Relaxed structures: Ba2CaPd3O6

In Ba2CaPd3O6, one Pd atom in 6 (site 2 of 2) was replaced by Ga or Sb. All runs used one cell of 24 atoms, in which the atoms and the lattice relaxed.

Ba2CaPd3O6 (Fmmm), relaxed in HSE06:
{"group": "Fmmm", "cell": {"a": 8.765, "b": 11.494, "c": 15.016}, "sites": [["Ba", "8f", 0.25, 0.25, 0.25], ["Ba", "8h", 0, 0.2369, 0], ["Ca", "8i", 0, 0, 0.3294], ["O", "16m", 0, 0.1159, 0.1948], ["O", "32p", 0.1887, 0.1155, 0.3986], ["Pd", "8g", 0.1768, 0, 0.5], ["Pd", "16n", 0.1577, 0, 0.1515]]}

Ba2CaPd3O6 (Fmmm), relaxed in PBEsol:
{"group": "Fmmm", "cell": {"a": 8.715, "b": 11.307, "c": 14.922}, "sites": [["Ba", "8f", 0.25, 0.25, 0.25], ["Ba", "8h", 0, 0.2321, 0], ["Ca", "8i", 0, 0, 0.3288], ["O", "16m", 0, 0.1185, 0.1944], ["O", "32p", 0.1873, 0.1179, 0.3986], ["Pd", "8g", 0.1732, 0, 0.5], ["Pd", "16n", 0.1587, 0, 0.1518]]}

Ba2CaPd3O6 (Fmmm), relaxed in r2SCAN:
{"group": "Fmmm", "cell": {"a": 8.767, "b": 11.472, "c": 15.016}, "sites": [["Ba", "8f", 0.25, 0.25, 0.25], ["Ba", "8h", 0, 0.2319, 0], ["Ca", "8i", 0, 0, 0.3291], ["O", "16m", 0, 0.1175, 0.1947], ["O", "32p", 0.1875, 0.1171, 0.3986], ["Pd", "8g", 0.1744, 0, 0.5], ["Pd", "16n", 0.1584, 0, 0.1516]]}

Ba2CaPd3O6 (Fmmm), relaxed in HISS:
{"group": "Fmmm", "cell": {"a": 8.734, "b": 11.504, "c": 14.958}, "sites": [["Ba", "8f", 0.25, 0.25, 0.25], ["Ba", "8h", 0, 0.2381, 0], ["Ca", "8i", 0, 0, 0.3292], ["O", "16m", 0, 0.1151, 0.1947], ["O", "32p", 0.1888, 0.1148, 0.3986], ["Pd", "8g", 0.1773, 0, 0.5], ["Pd", "16n", 0.1576, 0, 0.1514]]}

Ga substituting for Pd (site 2 of 2) in Ba2CaPd3O6 (Fmmm), 1 in 6, spin-polarized, relaxed in HSE06:
24
Lattice="4.3705 -5.874 0.0419 -4.3705 -5.874 -0.0419 4.2977 0 -7.4632" pbc="T T T"
Ba 4.821 -9.042 -7.373
Pd 2.498 -5.874 -7.371
Ba 4.821 -2.706 -7.373
O 6.156 -7.201 -6.025
O 6.156 -4.547 -6.025
O 2.539 -7.182 -5.847
O 2.539 -4.566 -5.847
Pd -1.269 -5.874 -5.316
Ca 4.434 -5.874 -5.025
Ga 1.443 -5.874 -4.901
O 0.055 -7.174 -4.524
O 0.055 -4.574 -4.524
Ba 2.209 -8.87 -3.654
Ba 2.209 -2.878 -3.654
O 4.363 -7.248 -3.14
O 4.363 -4.5 -3.14
Pd 2.748 -5.874 -2.592
Ca -0.237 -5.874 -2.418
Pd 5.531 -5.874 -2.252
O 1.382 -7.249 -1.552
O 1.382 -4.499 -1.552
O -1.966 -7.209 -1.414
O -1.966 -4.539 -1.414
Pd 1.604 -5.874 -0.086

Ga substituting for Pd (site 2 of 2) in Ba2CaPd3O6 (Fmmm), 1 in 6, spin-polarized, relaxed in PBEsol:
24
Lattice="4.3295 -5.7705 0.0663 -4.3295 -5.7705 -0.0663 4.2149 0 -7.3678" pbc="T T T"
Ba 4.567 -8.892 -7.256
Pd 2.487 -5.77 -7.271
Ba 4.567 -2.649 -7.256
O 6.08 -7.107 -5.953
O 6.08 -4.434 -5.953
O 2.59 -7.101 -5.773
O 2.59 -4.44 -5.773
Pd -1.265 -5.77 -5.303
Ca 4.406 -5.77 -4.927
Ga 1.474 -5.77 -4.824
O 0.046 -7.085 -4.53
O 0.046 -4.456 -4.53
Ba 2.166 -8.721 -3.614
Ba 2.166 -2.82 -3.614
O 4.297 -7.149 -3.038
O 4.297 -4.391 -3.038
Pd 2.685 -5.77 -2.563
Ca -0.265 -5.77 -2.432
Pd 5.461 -5.77 -2.159
O 1.326 -7.145 -1.545
O 1.326 -4.396 -1.545
O -1.947 -7.112 -1.395
O -1.947 -4.429 -1.395
Pd 1.56 -5.77 -0.09

Ga substituting for Pd (site 2 of 2) in Ba2CaPd3O6 (Fmmm), 1 in 6, spin-polarized, relaxed in r2SCAN:
24
Lattice="4.3438 -5.8325 0.0728 -4.3438 -5.8325 -0.0728 4.2181 0 -7.3942" pbc="T T T"
Ba 4.367 -8.946 -7.353
Ba 4.367 -2.719 -7.353
Pd 2.507 -5.832 -7.281
O 6.11 -7.185 -5.982
O 6.11 -4.48 -5.982
O 2.64 -7.155 -5.762
O 2.64 -4.51 -5.762
Pd -1.256 -5.832 -5.346
Ga 1.488 -5.832 -4.867
Ca 4.451 -5.832 -4.917
O 0.072 -7.144 -4.565
O 0.072 -4.521 -4.565
Ba 2.171 -8.816 -3.642
Ba 2.171 -2.849 -3.642
O 4.324 -7.225 -3.006
O 4.324 -4.44 -3.006
Pd 2.695 -5.832 -2.563
Ca -0.261 -5.832 -2.453
Pd 5.493 -5.832 -2.126
O 1.321 -7.221 -1.55
O 1.321 -4.444 -1.55
O -1.93 -7.188 -1.381
O -1.93 -4.477 -1.381
Pd 1.57 -5.832 -0.089

Ga substituting for Pd (site 2 of 2) in Ba2CaPd3O6 (Fmmm), 1 in 6, spin-polarized, relaxed in HISS:
24
Lattice="4.3506 -5.8711 0.0428 -4.3506 -5.8711 -0.0428 4.2765 0 -7.4374" pbc="T T T"
Ba 4.767 -9.022 -7.355
Ba 4.767 -2.72 -7.355
Pd 2.49 -5.871 -7.347
O 6.13 -7.192 -6.004
O 6.13 -4.55 -6.004
O 2.525 -7.166 -5.821
O 2.525 -4.577 -5.821
Pd -1.265 -5.871 -5.301
Ca 4.415 -5.871 -5.002
Ga 1.43 -5.871 -4.903
O 0.062 -7.158 -4.513
O 0.062 -4.584 -4.513
Ba 2.197 -8.86 -3.643
Ba 2.197 -2.882 -3.643
O 4.351 -7.239 -3.125
O 4.351 -4.503 -3.125
Pd 2.743 -5.871 -2.574
Ca -0.234 -5.871 -2.415
Pd 5.511 -5.871 -2.241
O 1.375 -7.239 -1.542
O 1.375 -4.503 -1.542
O -1.954 -7.2 -1.406
O -1.954 -4.542 -1.406
Pd 1.598 -5.871 -0.084

Sb substituting for Pd (site 2 of 2) in Ba2CaPd3O6 (Fmmm), 1 in 6, spin-polarized, relaxed in HSE06:
24
Lattice="4.4882 -5.8653 -0.0491 -4.4882 -5.8653 0.0491 4.5717 0 -7.6291" pbc="T T T"
Ba 3.712 -9.034 -7.597
Pd 6.228 -5.86 -7.589
Ba 3.712 -2.687 -7.597
O 6.282 -7.173 -6.033
O 6.282 -4.548 -6.033
Sb 1.261 -5.86 -5.948
O 2.797 -7.198 -5.813
O 2.797 -4.523 -5.813
Pd -1.36 -5.86 -5.152
Ca 4.556 -5.86 -4.963
O 0.158 -7.157 -4.645
O 0.158 -4.564 -4.645
Ba 2.213 -8.806 -3.733
Ba 2.213 -2.915 -3.733
O 4.594 -7.18 -2.945
O 4.594 -4.541 -2.945
Ca 0.164 -5.86 -2.587
Pd -2.926 -5.86 -2.265
Pd 3.229 -5.86 -2.262
O -1.509 -7.223 -1.701
O -1.509 -4.498 -1.701
O 1.873 -7.179 -1.498
O 1.873 -4.542 -1.498
Pd -1.281 -5.86 -0.024

Sb substituting for Pd (site 2 of 2) in Ba2CaPd3O6 (Fmmm), 1 in 6, spin-polarized, relaxed in PBEsol:
24
Lattice="4.4558 -5.7742 -0.0422 -4.4558 -5.7742 0.0422 4.5277 0 -7.5683" pbc="T T T"
Ba 3.734 -8.913 -7.541
Pd 6.142 -5.769 -7.524
Ba 3.734 -2.626 -7.541
O 6.208 -7.088 -5.978
O 6.208 -4.45 -5.978
Sb 1.249 -5.769 -5.929
O 2.805 -7.122 -5.782
O 2.805 -4.417 -5.782
Pd -1.372 -5.769 -5.107
Ca 4.516 -5.769 -4.917
O 0.119 -7.092 -4.599
O 0.119 -4.447 -4.599
Ba 2.203 -8.668 -3.712
Ba 2.203 -2.871 -3.712
O 4.547 -7.094 -2.908
O 4.547 -4.445 -2.908
Ca 0.158 -5.769 -2.584
Pd -2.91 -5.769 -2.248
Pd 3.18 -5.769 -2.241
O -1.497 -7.123 -1.681
O -1.497 -4.415 -1.681
O 1.827 -7.094 -1.488
O 1.827 -4.445 -1.488
Pd -1.25 -5.769 -0.022

Sb substituting for Pd (site 2 of 2) in Ba2CaPd3O6 (Fmmm), 1 in 6, spin-polarized, relaxed in r2SCAN:
24
Lattice="4.4667 -5.8459 -0.0407 -4.4667 -5.8459 0.0407 4.5357 0 -7.6276" pbc="T T T"
Pd 6.152 -5.841 -7.575
O 6.211 -7.17 -6.022
Sb 1.247 -5.841 -5.966
O 6.211 -4.512 -6.022
O 2.788 -7.188 -5.823
O 2.788 -4.494 -5.823
Pd 7.55 -5.841 -5.233
Ca 4.517 -5.841 -4.947
O 0.136 -7.156 -4.645
O 0.136 -4.526 -4.645
Ba 2.213 -8.776 -3.744
Ba 2.213 -2.906 -3.744
O 4.545 -7.178 -2.926
O 4.545 -4.504 -2.926
Ca 0.158 -5.841 -2.603
Pd -2.924 -5.841 -2.267
Pd 3.177 -5.841 -2.251
O -1.502 -7.207 -1.702
O -1.502 -4.475 -1.702
O 1.825 -7.18 -1.485
O 1.825 -4.502 -1.485
Ba -0.749 -9.005 0.007
Pd -1.26 -5.841 -0.026
Ba -0.749 -2.677 0.007

Sb substituting for Pd (site 2 of 2) in Ba2CaPd3O6 (Fmmm), 1 in 6, spin-polarized, relaxed in HISS:
24
Lattice="4.4691 -5.8645 -0.0524 -4.4691 -5.8645 0.0524 4.5582 0 -7.6035" pbc="T T T"
Ba 3.717 -9.024 -7.575
Pd 6.21 -5.86 -7.563
Ba 3.717 -2.695 -7.575
O 6.257 -7.166 -6.012
O 6.257 -4.554 -6.012
Sb 1.249 -5.86 -5.927
O 2.771 -7.181 -5.795
O 2.771 -4.538 -5.795
Pd -1.356 -5.86 -5.126
Ca 4.534 -5.86 -4.943
O 0.168 -7.139 -4.637
O 0.168 -4.58 -4.637
Ba 2.203 -8.798 -3.721
Ba 2.203 -2.921 -3.721
O 4.575 -7.173 -2.934
O 4.575 -4.546 -2.934
Ca 0.171 -5.86 -2.577
Pd -2.909 -5.86 -2.254
Pd 3.219 -5.86 -2.253
O -1.5 -7.218 -1.698
O -1.5 -4.502 -1.698
O 1.873 -7.171 -1.488
O 1.873 -4.548 -1.488
Pd -1.273 -5.86 -0.022
